Monoclinic La3YAu4Pb4 from first principles

This crystal was derived from LaAuGe (P63/mmc) by replacing 25% of the La by Y in an ordered pattern, then replacing Ge by Pb.

The DFT code relaxed the cell in r2SCAN, with the DFT code's soft PAW datasets, plane waves to 500 eV, Gaussian smearing of 0.1 eV. A copy was also relaxed with the hybrid HSE06, PBEsol and the machine-learned potential PET-OMat-S.

Computing times, on virtual CPUs of a shared AMD EPYC server
Method | k-points | One run
r2SCAN | 8×5×8 | 2.6 min on 2 CPUs
PBEsol | 8×5×8 | 2.1 min on 2 CPUs
r2SCAN+SOC | 8×5×8 | 2.1 min on 8 CPUs
HSE06 | 8×5×8 | 1.8 min on 16 CPUs
PET-OMat-S | n/a | under 1 s on 1 CPU
One run is the wall time to compute the 12-atom cell from scratch, at fixed geometry with those k-points, plus any analysis of its bands, orbitals and charges, which differs between methods.

HSE06 tends to make a metal's bands too wide and its moments too large, so a GGA is often nearer to measurement. The density of states is a broadened average over interpolated bands, and can be 20% or more from the value at the Fermi level itself.

Method | Formation energy (eV/atom) | Volume per atom (Å³) | Bulk modulus (GPa) | Density of states within 0.4 eV of E_F (states/eV per atom)
r2SCAN | −0.763 | 26.97 | n/a | 0.37
HSE06 | −0.750 | 26.81 | n/a | 0.28
PBEsol | −0.654 | 25.88 | n/a | 0.46
PET-OMat-S | −0.643 | 27.28 | 58 | n/a

It has no band gap in r2SCAN. It has none in HSE06 either.

At 0 K, PET-OMat-S finds a vibration that is very soft or unstable.

{"space_group": "C2/m (No. 12)", "abc_angstrom": [18.035, 4.774, 8.429], "angles": [90, 116.88, 90], "sites": [["Pb", "4i", 0.1381, 0, 0.8157], ["Pb", "4i", 0.6218, 0, 0.2821], ["Y", "2a", 0, 0, 0], ["La", "2d", 0, 0.5, 0.5], ["La", "4i", 0.2489, 0, 0.2472], ["Au", "4i", 0.4192, 0, 0.0898], ["Au", "4i", 0.1242, 0, 0.4667]]}